Relaxed structures: Sc6As3PS2

One point defect at a time was put into Sc6As3PS2: P-on-As antisite (site 1 of 2); S-on-As antisite (site 1 of 2); Sc interstitial. The perfect cell has 36 atoms. Its lattice was held, and the atoms relaxed.

Sc6As3PS2 (C2/m), relaxed in r2SCAN:
{"group": "C2/m", "cell": {"a": 16.534, "b": 3.793, "c": 7.59, "beta": 103.25}, "sites": [["As", "2a", 0, 0, 0], ["As", "4i", 0.1679, 0.5, 0.3329], ["P", "2c", 0, 0, 0.5], ["S", "4i", 0.1676, 0.5, 0.8356], ["Sc", "4i", 0.0001, 0.5, 0.7435], ["Sc", "4i", 0.1639, 0, 0.582], ["Sc", "4i", 0.166, 0, 0.0837]]}

Sc6As3PS2 (C2/m), relaxed in PBEsol:
{"group": "C2/m", "cell": {"a": 16.334, "b": 3.748, "c": 7.498, "beta": 103.28}, "sites": [["As", "2a", 0, 0, 0], ["As", "4i", 0.1676, 0.5, 0.333], ["P", "2c", 0, 0, 0.5], ["S", "4i", 0.1674, 0.5, 0.835], ["Sc", "4i", 0.0008, 0.5, 0.7437], ["Sc", "4i", 0.164, 0, 0.584], ["Sc", "4i", 0.1669, 0, 0.0821]]}

A neutral P-on-As antisite (site 1 of 2) in Sc6As3PS2 (C2/m), 36-atom cell, relaxed in r2SCAN:
{"group": "P-1", "cell": {"a": 8.485, "b": 10.036, "c": 10.036, "alpha": 110.92, "beta": 114.98, "gamma": 94.85}, "sites": [["As", "2i", 0.0002, 0.3333, 0.3332], ["As", "2i", 0.3327, 0.7764, 0.1122], ["As", "2i", 0.3328, 0.1097, 0.4454], ["As", "2i", 0.3329, 0.4431, 0.7787], ["P", "1a", 0, 0, 0], ["P", "1h", 0.5, 0.5, 0.5], ["P", "2i", 0.4991, 0.8339, 0.8338], ["S", "2i", 0.1641, 0.723, 0.3864], ["S", "2i", 0.1644, 0.0557, 0.7209], ["S", "2i", 0.1645, 0.3887, 0.0539], ["Sc", "2i", 0.0818, 0.8648, 0.1897], ["Sc", "2i", 0.0833, 0.195, 0.5272], ["Sc", "2i", 0.0835, 0.5284, 0.8605], ["Sc", "2i", 0.2527, 0.9204, 0.9201], ["Sc", "2i", 0.2533, 0.2485, 0.2482], ["Sc", "2i", 0.257, 0.586, 0.5854], ["Sc", "2i", 0.418, 0.6366, 0.3093], ["Sc", "2i", 0.4181, 0.9697, 0.6423], ["Sc", "2i", 0.4181, 0.3029, 0.9753]]}

A neutral P-on-As antisite (site 1 of 2) in Sc6As3PS2 (C2/m), 36-atom cell, relaxed in PBEsol:
{"group": "P-1", "cell": {"a": 8.383, "b": 9.915, "c": 9.915, "alpha": 64.64, "beta": 85.17, "gamma": 65.0}, "sites": [["As", "2i", 0.1123, 0.5547, 0.11], ["As", "2i", 0.2209, 0.1119, 0.2233], ["As", "2i", 0.3329, 0.6667, 0.3333], ["As", "2i", 0.4455, 0.2216, 0.4435], ["P", "1a", 0, 0, 0], ["P", "1g", 0, 0.5, 0.5], ["P", "2i", 0.335, 0.1661, 0.8339], ["S", "2i", 0.1107, 0.0543, 0.6113], ["S", "2i", 0.222, 0.6134, 0.7232], ["S", "2i", 0.4437, 0.7213, 0.9444], ["Sc", "2i", 0.0059, 0.2473, 0.7511], ["Sc", "2i", 0.1076, 0.3083, 0.3641], ["Sc", "2i", 0.1097, 0.81, 0.8635], ["Sc", "2i", 0.221, 0.8609, 0.473], ["Sc", "2i", 0.2256, 0.3584, 0.9692], ["Sc", "2i", 0.3279, 0.4155, 0.5867], ["Sc", "2i", 0.3327, 0.9194, 0.0789], ["Sc", "2i", 0.4416, 0.9745, 0.6976], ["Sc", "2i", 0.4458, 0.4725, 0.1936]]}

A neutral S-on-As antisite (site 1 of 2) in Sc6As3PS2 (C2/m), 36-atom cell, relaxed in r2SCAN:
{"group": "P-1", "cell": {"a": 8.485, "b": 10.036, "c": 10.036, "alpha": 110.92, "beta": 114.98, "gamma": 94.85}, "sites": [["As", "2i", 0.0001, 0.6676, 0.6677], ["As", "2i", 0.3322, 0.1095, 0.4447], ["As", "2i", 0.3323, 0.7768, 0.1121], ["As", "2i", 0.3328, 0.443, 0.7787], ["P", "1h", 0.5, 0.5, 0.5], ["P", "2i", 0.4993, 0.166, 0.166], ["S", "1a", 0, 0, 0], ["S", "2i", 0.1639, 0.0555, 0.7218], ["S", "2i", 0.1639, 0.3874, 0.0538], ["S", "2i", 0.1641, 0.7231, 0.3862], ["Sc", "2i", 0.0834, 0.195, 0.5269], ["Sc", "2i", 0.0835, 0.5284, 0.8608], ["Sc", "2i", 0.0842, 0.8626, 0.1936], ["Sc", "2i", 0.2567, 0.5857, 0.5852], ["Sc", "2i", 0.2573, 0.919, 0.9193], ["Sc", "2i", 0.2581, 0.2528, 0.2528], ["Sc", "2i", 0.4178, 0.3031, 0.9755], ["Sc", "2i", 0.418, 0.6364, 0.309], ["Sc", "2i", 0.4181, 0.9698, 0.6422]]}

A neutral S-on-As antisite (site 1 of 2) in Sc6As3PS2 (C2/m), 36-atom cell, relaxed in PBEsol:
{"group": "P-1", "cell": {"a": 8.383, "b": 9.915, "c": 9.915, "alpha": 64.64, "beta": 85.17, "gamma": 65.0}, "sites": [["As", "2i", 0.1121, 0.5553, 0.1099], ["As", "2i", 0.2206, 0.1119, 0.2231], ["As", "2i", 0.3325, 0.6675, 0.3326], ["As", "2i", 0.4455, 0.2217, 0.4434], ["P", "1g", 0, 0.5, 0.5], ["P", "2i", 0.334, 0.166, 0.834], ["S", "1a", 0, 0, 0], ["S", "2i", 0.1104, 0.0542, 0.6123], ["S", "2i", 0.2218, 0.6136, 0.7233], ["S", "2i", 0.4426, 0.722, 0.9445], ["Sc", "2i", 0.0061, 0.2507, 0.748], ["Sc", "2i", 0.1078, 0.3081, 0.3644], ["Sc", "2i", 0.1108, 0.8071, 0.8618], ["Sc", "2i", 0.2207, 0.8611, 0.4731], ["Sc", "2i", 0.2255, 0.3584, 0.9692], ["Sc", "2i", 0.3278, 0.4157, 0.5865], ["Sc", "2i", 0.3366, 0.919, 0.0799], ["Sc", "2i", 0.4411, 0.9746, 0.6974], ["Sc", "2i", 0.4456, 0.4727, 0.1935]]}

A neutral Sc interstitial in Sc6As3PS2 (C2/m), 36-atom cell, relaxed in r2SCAN:
37
Lattice="-1.7439 3.7934 7.3871 -6.5231 1.8967 -7.3919 -8.267 -5.69 -0.0048" pbc="T T T"
S -9.517 0.017 -6.163
Sc -6.981 -0.01 -5.481
As -12.588 -1.906 -4.952
Sc -9.955 -1.875 -4.344
P -7.412 -1.867 -3.71
P -7.445 1.863 -3.678
Sc -13.091 -0.025 -3.112
Sc -4.924 1.87 -3.073
As -10.644 -3.791 -2.529
As -10.459 -0.014 -2.476
Sc -7.829 0.003 -1.905
Sc -7.838 3.772 -1.917
S -13.49 -1.944 -1.264
S -5.228 0.057 -1.213
Sc -10.919 -1.897 -0.643
Sc -2.644 0.006 -0.619
Sc -10.719 1.889 -0.615
As -8.315 -1.841 0.003
As -8.206 1.902 0.014
As -8.284 5.655 -0.024
Sc -6.78 -3.763 0.079
Sc -5.625 1.907 0.644
Sc -13.711 -0.38 0.709
Sc -5.446 -1.493 0.761
S -11.265 -0.015 1.212
S -3.079 1.894 1.21
Sc -8.728 0.037 1.907
Sc -8.923 -3.822 2.023
As -6.105 0.095 2.581
As -6.111 3.72 2.551
Sc -11.729 -1.945 3.066
Sc -3.448 0.029 3.114
P -9.158 -1.898 3.68
Sc -6.599 1.927 4.378
As -3.947 1.906 4.954
Sc -9.917 0.01 5.163
S -6.649 -0.072 6.096

A neutral Sc interstitial in Sc6As3PS2 (C2/m), 36-atom cell, relaxed in PBEsol:
37
Lattice="-1.7247 3.7479 7.2969 -6.4425 1.8739 -7.2996 -8.1672 -5.6218 -0.0027" pbc="T T T"
S -9.396 0.019 -6.084
Sc -6.902 -0.008 -5.409
As -12.443 -1.894 -4.908
Sc -9.834 -1.848 -4.311
P -7.327 -1.845 -3.652
P -7.366 1.841 -3.636
Sc -12.938 -0.045 -3.067
Sc -4.891 1.847 -3.027
As -10.542 -3.745 -2.512
As -10.327 -0.014 -2.446
Sc -7.722 -0.001 -1.869
Sc -7.731 3.73 -1.892
S -13.334 -1.926 -1.255
S -5.171 0.065 -1.19
Sc -10.809 -1.877 -0.623
Sc -2.63 0.009 -0.598
Sc -10.563 1.868 -0.578
Sc -6.667 -3.699 0.018
As -8.229 -1.81 0.018
As -8.082 1.882 0.025
As -8.181 5.59 -0.021
Sc -5.529 1.89 0.627
Sc -13.545 -0.369 0.69
Sc -5.387 -1.471 0.765
S -11.123 -0.016 1.204
S -3.033 1.871 1.2
Sc -8.632 0.041 1.895
Sc -8.802 -3.777 1.975
As -6.043 3.67 2.53
As -6.041 0.109 2.57
Sc -11.588 -1.925 3.013
Sc -3.409 0.028 3.061
P -9.05 -1.876 3.635
Sc -6.54 1.907 4.372
As -3.901 1.883 4.894
Sc -9.832 0.004 5.114
S -6.502 -0.105 6.014
